Relaxed structures: CF4

Biaxial strain was applied to CF4 in the (001) plane. Positive strain is tensile. The atoms and the rest of the lattice relaxed, so that the only stress is the imposed one.

CF4 (C2/c), relaxed in r2SCAN+rVV10 (our DFT code):
{"group": "C2/c", "cell": {"a": 8.203, "b": 4.121, "c": 8.089, "beta": 119.63}, "sites": [["C", "4e", 0, 0.3114, 0.25], ["F", "8f", 0.1042, 0.1261, 0.2052], ["F", "8f", 0.1099, 0.4972, 0.3971]]}

CF4 (C2/c), +0.5% biaxial strain in the (001) plane, relaxed in HSE06+D3 (VASP):
{"group": "C2/c", "cell": {"a": 8.563, "b": 4.325, "c": 8.392, "beta": 119.71}, "sites": [["C", "4e", 0, 0.3156, 0.25], ["F", "8f", 0.0979, 0.1387, 0.204], ["F", "8f", 0.1077, 0.4928, 0.3911]]}

CF4 (C2/c), +0.5% biaxial strain in the (001) plane, relaxed in rVV10 (our DFT code):
{"group": "C2/c", "cell": {"a": 8.406, "b": 4.23, "c": 8.182, "beta": 119.57}, "sites": [["C", "4e", 0, 0.3118, 0.25], ["F", "8f", 0.1013, 0.1285, 0.2023], ["F", "8f", 0.1107, 0.4957, 0.3967]]}

CF4 (C2/c), +0.5% biaxial strain in the (001) plane, relaxed in r2SCAN+D3(BJ) (our DFT code):
{"group": "C2/c", "cell": {"a": 8.394, "b": 4.235, "c": 8.268, "beta": 119.9}, "sites": [["C", "4e", 0, 0.3155, 0.25], ["F", "8f", 0.1013, 0.1351, 0.2056], ["F", "8f", 0.1085, 0.4962, 0.3942]]}

CF4 (C2/c), +0.5% biaxial strain in the (001) plane, relaxed in r2SCAN+rVV10 (our DFT code):
{"group": "C2/c", "cell": {"a": 8.243, "b": 4.14, "c": 8.08, "beta": 119.69}, "sites": [["C", "4e", 0, 0.3111, 0.25], ["F", "8f", 0.1034, 0.1266, 0.2048], ["F", "8f", 0.1098, 0.496, 0.3972]]}

CF4 (C2/c), +1% biaxial strain in the (001) plane, relaxed in HSE06+D3 (VASP):
{"group": "C2/c", "cell": {"a": 8.604, "b": 4.346, "c": 8.383, "beta": 119.93}, "sites": [["C", "4e", 0, 0.1831, 0.25], ["F", "8f", 0.0967, 0.3592, 0.2032], ["F", "8f", 0.1082, 0.0068, 0.3914]]}

CF4 (C2/c), +1% biaxial strain in the (001) plane, relaxed in rVV10 (our DFT code):
{"group": "C2/c", "cell": {"a": 8.447, "b": 4.251, "c": 8.17, "beta": 119.71}, "sites": [["C", "4e", 0, 0.1878, 0.25], ["F", "8f", 0.1003, 0.3703, 0.2016], ["F", "8f", 0.111, 0.0048, 0.3969]]}

CF4 (C2/c), +1% biaxial strain in the (001) plane, relaxed in r2SCAN+D3(BJ) (our DFT code):
{"group": "C2/c", "cell": {"a": 8.435, "b": 4.256, "c": 8.264, "beta": 120.05}, "sites": [["C", "4e", 0, 0.3158, 0.25], ["F", "8f", 0.1004, 0.1364, 0.2051], ["F", "8f", 0.1087, 0.4958, 0.3943]]}

CF4 (C2/c), +1% biaxial strain in the (001) plane, relaxed in r2SCAN+rVV10 (our DFT code):
{"group": "C2/c", "cell": {"a": 8.283, "b": 4.161, "c": 8.067, "beta": 119.76}, "sites": [["C", "4e", 0, 0.1892, 0.25], ["F", "8f", 0.1025, 0.3728, 0.2043], ["F", "8f", 0.1097, 0.0051, 0.3974]]}

CF4 (C2/c), +1.5% biaxial strain in the (001) plane, relaxed in HSE06+D3 (VASP):
{"group": "C2/c", "cell": {"a": 8.646, "b": 4.368, "c": 8.387, "beta": 120.21}, "sites": [["C", "4e", 0, 0.3191, 0.25], ["F", "8f", 0.0954, 0.144, 0.2024], ["F", "8f", 0.1089, 0.4946, 0.3915]]}

CF4 (C2/c), +1.5% biaxial strain in the (001) plane, relaxed in rVV10 (our DFT code):
{"group": "C2/c", "cell": {"a": 8.488, "b": 4.272, "c": 8.161, "beta": 119.86}, "sites": [["C", "4e", 0, 0.3126, 0.25], ["F", "8f", 0.0992, 0.131, 0.201], ["F", "8f", 0.1112, 0.4948, 0.3971]]}

CF4 (C2/c), +1.5% biaxial strain in the (001) plane, relaxed in r2SCAN+D3(BJ) (our DFT code):
{"group": "C2/c", "cell": {"a": 8.476, "b": 4.277, "c": 8.262, "beta": 120.25}, "sites": [["C", "4e", 0, 0.1834, 0.25], ["F", "8f", 0.0992, 0.362, 0.2044], ["F", "8f", 0.1092, 0.0043, 0.3944]]}

CF4 (C2/c), +1.5% biaxial strain in the (001) plane, relaxed in r2SCAN+rVV10 (our DFT code):
{"group": "C2/c", "cell": {"a": 8.323, "b": 4.181, "c": 8.059, "beta": 119.87}, "sites": [["C", "4e", 0, 0.189, 0.25], ["F", "8f", 0.1016, 0.3717, 0.2037], ["F", "8f", 0.1099, 0.0057, 0.3976]]}

CF4 (C2/c), +1.5% biaxial strain in the (001) plane, other dimensions held, relaxed in HSE06+D3 (VASP):
{"group": "C2/c", "cell": {"a": 8.649, "b": 4.368, "c": 8.404, "beta": 119.65}, "sites": [["C", "4e", 0, 0.3179, 0.25], ["F", "8f", 0.0966, 0.1427, 0.2037], ["F", "8f", 0.1067, 0.4933, 0.3908]]}

CF4 (C2/c), +1.5% biaxial strain in the (001) plane, other dimensions held, relaxed in rVV10 (our DFT code):
{"group": "C2/c", "cell": {"a": 8.491, "b": 4.272, "c": 8.222, "beta": 119.8}, "sites": [["C", "4e", 0, 0.1856, 0.25], ["F", "8f", 0.0995, 0.3672, 0.2016], ["F", "8f", 0.1109, 0.0035, 0.3961]]}

CF4 (C2/c), +1.5% biaxial strain in the (001) plane, other dimensions held, relaxed in r2SCAN+D3(BJ) (our DFT code):
{"group": "C2/c", "cell": {"a": 8.479, "b": 4.277, "c": 8.291, "beta": 119.96}, "sites": [["C", "4e", 0, 0.1837, 0.25], ["F", "8f", 0.0998, 0.3623, 0.2052], ["F", "8f", 0.108, 0.0047, 0.3937]]}

CF4 (C2/c), +1.5% biaxial strain in the (001) plane, other dimensions held, relaxed in r2SCAN+rVV10 (our DFT code):
{"group": "C2/c", "cell": {"a": 8.327, "b": 4.181, "c": 8.116, "beta": 119.95}, "sites": [["C", "4e", 0, 0.3122, 0.25], ["F", "8f", 0.1017, 0.1295, 0.2042], ["F", "8f", 0.1099, 0.4954, 0.3968]]}
